Relaxed structures: BaSrBiSbO6

In BaSrBiSbO6, one Ba atom in 4 was replaced by Rb or La. All runs used one cell of 40 atoms, in which the atoms and the lattice relaxed.

Rb substituting for Ba in BaSrBiSbO6 (R3), 1 in 4, relaxed in r2SCAN:
{"group": "R3", "cell": {"a": 12.032, "c": 14.482}, "sites": [["Ba", "9b", 0.1649, 0.3336, 0.3336], ["Bi", "3a", 0, 0, 0.2472], ["Bi", "9b", 0.1676, 0.8317, 0.5856], ["O", "9b", 0.0167, 0.2425, 0.0025], ["O", "9b", 0.0194, 0.7307, 0.9995], ["O", "9b", 0.0517, 0.1524, 0.6668], ["O", "9b", 0.0546, 0.8662, 0.1653], ["O", "9b", 0.057, 0.3764, 0.164], ["O", "9b", 0.1254, 0.6766, 0.161], ["O", "9b", 0.156, 0.1127, 0.8232], ["O", "9b", 0.1747, 0.0618, 0.3383], ["Rb", "3a", 0, 0, 0.0012], ["Sb", "3a", 0, 0, 0.7491], ["Sb", "9b", 0.1673, 0.8313, 0.0846], ["Sr", "3a", 0, 0, 0.5038], ["Sr", "9b", 0.003, 0.5007, 0.5118]]}

Rb substituting for Ba in BaSrBiSbO6 (R3), 1 in 4, relaxed in PBEsol:
{"group": "R3", "cell": {"a": 12.015, "c": 14.424}, "sites": [["Ba", "9b", 0.0001, 0.498, 0.0002], ["Bi", "3a", 0, 0, 0.2475], ["Bi", "9b", 0.1676, 0.8318, 0.5855], ["O", "9b", 0.0175, 0.2402, 0.0009], ["O", "9b", 0.0191, 0.728, 0.9988], ["O", "9b", 0.0476, 0.1515, 0.6648], ["O", "9b", 0.0522, 0.864, 0.1664], ["O", "9b", 0.0537, 0.3733, 0.1643], ["O", "9b", 0.128, 0.6766, 0.1616], ["O", "9b", 0.1567, 0.1167, 0.8229], ["O", "9b", 0.1753, 0.0597, 0.3372], ["Rb", "3a", 0, 0, 0.001], ["Sb", "3a", 0, 0, 0.7489], ["Sb", "9b", 0.1672, 0.8314, 0.0849], ["Sr", "3a", 0, 0, 0.5066], ["Sr", "9b", 0.0025, 0.5006, 0.5144]]}

La substituting for Ba in BaSrBiSbO6 (R3), 1 in 4, relaxed in r2SCAN:
{"group": "R3", "cell": {"a": 12.11, "c": 14.498}, "sites": [["Ba", "9b", 0.004, 0.5017, 0.9982], ["Bi", "3a", 0, 0, 0.253], ["Bi", "9b", 0.1674, 0.8314, 0.5831], ["La", "3a", 0, 0, 0.9943], ["O", "9b", 0.014, 0.2049, 0.0001], ["O", "9b", 0.0426, 0.1531, 0.6744], ["O", "9b", 0.0454, 0.3657, 0.1511], ["O", "9b", 0.054, 0.8834, 0.16], ["O", "9b", 0.056, 0.6704, 0.6835], ["O", "9b", 0.1358, 0.6916, 0.1643], ["O", "9b", 0.1458, 0.1195, 0.8424], ["O", "9b", 0.2049, 0.0773, 0.3224], ["Sb", "3a", 0, 0, 0.7568], ["Sb", "9b", 0.007, 0.5039, 0.7483], ["Sr", "3a", 0, 0, 0.527], ["Sr", "9b", 0.1696, 0.8295, 0.8317]]}

La substituting for Ba in BaSrBiSbO6 (R3), 1 in 4, relaxed in PBEsol:
{"group": "R3", "cell": {"a": 12.063, "c": 14.48}, "sites": [["Ba", "9b", 0.0047, 0.502, 0.9968], ["Bi", "3a", 0, 0, 0.2532], ["Bi", "9b", 0.1663, 0.8312, 0.582], ["La", "3a", 0, 0, 0.9905], ["O", "9b", 0.0107, 0.202, 0.0029], ["O", "9b", 0.0406, 0.1538, 0.6731], ["O", "9b", 0.0447, 0.3683, 0.1513], ["O", "9b", 0.0537, 0.6714, 0.6853], ["O", "9b", 0.0547, 0.8806, 0.1631], ["O", "9b", 0.1389, 0.6902, 0.1647], ["O", "9b", 0.1444, 0.1228, 0.8439], ["O", "9b", 0.2041, 0.4618, 0.9871], ["Sb", "3a", 0, 0, 0.7565], ["Sb", "9b", 0.0057, 0.5032, 0.7483], ["Sr", "3a", 0, 0, 0.5285], ["Sr", "9b", 0.1706, 0.3429, 0.8284]]}

La substituting for Ba in BaSrBiSbO6 (R3), 1 in 4, relaxed in HSE06:
{"group": "R3", "cell": {"a": 12.082, "c": 14.495}, "sites": [["Ba", "9b", 0.005, 0.5021, 0.998], ["Bi", "3a", 0, 0, 0.2511], ["Bi", "9b", 0.1677, 0.8311, 0.5837], ["La", "3a", 0, 0, 0.9923], ["O", "9b", 0.0138, 0.2043, 0.0001], ["O", "9b", 0.0414, 0.1523, 0.6756], ["O", "9b", 0.0456, 0.3653, 0.1508], ["O", "9b", 0.0536, 0.8825, 0.1599], ["O", "9b", 0.0556, 0.67, 0.6827], ["O", "9b", 0.135, 0.6912, 0.164], ["O", "9b", 0.1447, 0.1186, 0.843], ["O", "9b", 0.2048, 0.0771, 0.3228], ["Sb", "3a", 0, 0, 0.7569], ["Sb", "9b", 0.0068, 0.5039, 0.7482], ["Sr", "3a", 0, 0, 0.528], ["Sr", "9b", 0.1697, 0.8297, 0.8319]]}
